Relaxed structures: NaSrAs

One point defect at a time was put into NaSrAs: Na vacancy; Sr vacancy; Li interstitial. The perfect cell has 24 atoms. Its lattice was held, and the atoms relaxed.

NaSrAs (F-43m), relaxed in BEEF-vdW (VASP):
{"group": "F-43m", "cell": {"a": 7.27}, "sites": [["As", "4d", 0.25, 0.25, 0.75], ["Na", "4a", 0, 0, 0], ["Sr", "4b", 0, 0, 0.5]]}

A neutral Na vacancy in NaSrAs (F-43m), 24-atom cell, spin-polarized, relaxed in r2SCAN (our DFT code):
{"group": "F-43m", "cell": {"a": 14.396}, "sites": [["As", "16e", 0.1248, 0.1248, 0.6248], ["As", "16e", 0.1282, 0.1282, 0.1282], ["Na", "4b", 0, 0, 0.5], ["Na", "24g", 0.0004, 0.25, 0.75], ["Sr", "4c", 0.25, 0.25, 0.25], ["Sr", "4d", 0.25, 0.25, 0.75], ["Sr", "24f", 0, 0, 0.2443]]}

A neutral Na vacancy in NaSrAs (F-43m), 24-atom cell, spin-polarized, relaxed in PBEsol (our DFT code):
{"group": "F-43m", "cell": {"a": 14.28}, "sites": [["As", "16e", 0.1248, 0.1248, 0.6248], ["As", "16e", 0.1279, 0.1279, 0.1279], ["Na", "4b", 0, 0, 0.5], ["Na", "24g", 0.0001, 0.25, 0.75], ["Sr", "4c", 0.25, 0.25, 0.25], ["Sr", "4d", 0.25, 0.25, 0.75], ["Sr", "24f", 0, 0, 0.2439]]}

A neutral Na vacancy in NaSrAs (F-43m), 24-atom cell, spin-polarized, relaxed in BEEF-vdW (VASP):
{"group": "F-43m", "cell": {"a": 14.541}, "sites": [["As", "16e", 0.1248, 0.1248, 0.6248], ["As", "16e", 0.128, 0.128, 0.128], ["Na", "4b", 0, 0, 0.5], ["Na", "24g", 0.0003, 0.25, 0.75], ["Sr", "4c", 0.25, 0.25, 0.25], ["Sr", "4d", 0.25, 0.25, 0.75], ["Sr", "24f", 0, 0, 0.244]]}

A neutral Sr vacancy in NaSrAs (F-43m), 24-atom cell, spin-polarized, relaxed in r2SCAN (our DFT code):
{"group": "F-43m", "cell": {"a": 14.396}, "sites": [["As", "16e", 0.1205, 0.1205, 0.6205], ["As", "16e", 0.1244, 0.1244, 0.1244], ["Na", "4a", 0, 0, 0], ["Na", "4b", 0, 0, 0.5], ["Na", "24g", 0.0153, 0.25, 0.75], ["Sr", "4c", 0.25, 0.25, 0.25], ["Sr", "24f", 0, 0, 0.2464]]}

A neutral Sr vacancy in NaSrAs (F-43m), 24-atom cell, spin-polarized, relaxed in PBEsol (our DFT code):
{"group": "F-43m", "cell": {"a": 14.28}, "sites": [["As", "16e", 0.1208, 0.1208, 0.6208], ["As", "16e", 0.1245, 0.1245, 0.1245], ["Na", "4a", 0, 0, 0], ["Na", "4b", 0, 0, 0.5], ["Na", "24g", 0.0154, 0.25, 0.75], ["Sr", "4c", 0.25, 0.25, 0.25], ["Sr", "24f", 0, 0, 0.2468]]}

A neutral Sr vacancy in NaSrAs (F-43m), 24-atom cell, spin-polarized, relaxed in BEEF-vdW (VASP):
{"group": "F-43m", "cell": {"a": 14.541}, "sites": [["As", "16e", 0.1209, 0.1209, 0.6209], ["As", "16e", 0.1245, 0.1245, 0.1245], ["Na", "4a", 0, 0, 0], ["Na", "4b", 0, 0, 0.5], ["Na", "24g", 0.0163, 0.25, 0.75], ["Sr", "4c", 0.25, 0.25, 0.25], ["Sr", "24f", 0, 0, 0.2464]]}

A neutral Li interstitial in NaSrAs (F-43m), 24-atom cell, spin-polarized, relaxed in r2SCAN (our DFT code):
{"group": "R3m", "cell": {"a": 10.18, "c": 24.935}, "sites": [["As", "3a", 0, 0, 0.3644], ["As", "3a", 0, 0, 0.8679], ["As", "9b", 0.0091, 0.5045, 0.8628], ["As", "9b", 0.1746, 0.3492, 0.7008], ["Li", "3a", 0, 0, 0.987], ["Na", "3a", 0, 0, 0.1114], ["Na", "3a", 0, 0, 0.4951], ["Na", "9b", 0.0095, 0.5048, 0.4921], ["Na", "9b", 0.1711, 0.3422, 0.3218], ["Sr", "3a", 0, 0, 0.2443], ["Sr", "3a", 0, 0, 0.7382], ["Sr", "9b", 0.0037, 0.5018, 0.2418], ["Sr", "9b", 0.174, 0.348, 0.0718]]}

A neutral Li interstitial in NaSrAs (F-43m), 24-atom cell, spin-polarized, relaxed in PBEsol (our DFT code):
{"group": "R3m", "cell": {"a": 10.097, "c": 24.733}, "sites": [["As", "3a", 0, 0, 0.3644], ["As", "3a", 0, 0, 0.8681], ["As", "9b", 0.0064, 0.5032, 0.8634], ["As", "9b", 0.1733, 0.3467, 0.7001], ["Li", "3a", 0, 0, 0.9876], ["Na", "3a", 0, 0, 0.1115], ["Na", "3a", 0, 0, 0.4943], ["Na", "9b", 0.0082, 0.5041, 0.492], ["Na", "9b", 0.1704, 0.3408, 0.322], ["Sr", "3a", 0, 0, 0.2442], ["Sr", "3a", 0, 0, 0.7394], ["Sr", "9b", 0.0012, 0.5006, 0.2415], ["Sr", "9b", 0.1738, 0.3476, 0.0718]]}

A neutral Li interstitial in NaSrAs (F-43m), 24-atom cell, spin-polarized, relaxed in BEEF-vdW (VASP):
{"group": "R3m", "cell": {"a": 10.282, "c": 25.185}, "sites": [["As", "3a", 0, 0, 0.3643], ["As", "3a", 0, 0, 0.868], ["As", "9b", 0.0061, 0.5031, 0.8635], ["As", "9b", 0.1734, 0.3468, 0.7], ["Li", "3a", 0, 0, 0.9879], ["Na", "3a", 0, 0, 0.1113], ["Na", "3a", 0, 0, 0.4948], ["Na", "9b", 0.0074, 0.5037, 0.492], ["Na", "9b", 0.1703, 0.3406, 0.3221], ["Sr", "3a", 0, 0, 0.2439], ["Sr", "3a", 0, 0, 0.739], ["Sr", "9b", 0.0011, 0.5006, 0.2416], ["Sr", "9b", 0.1736, 0.3473, 0.0717]]}
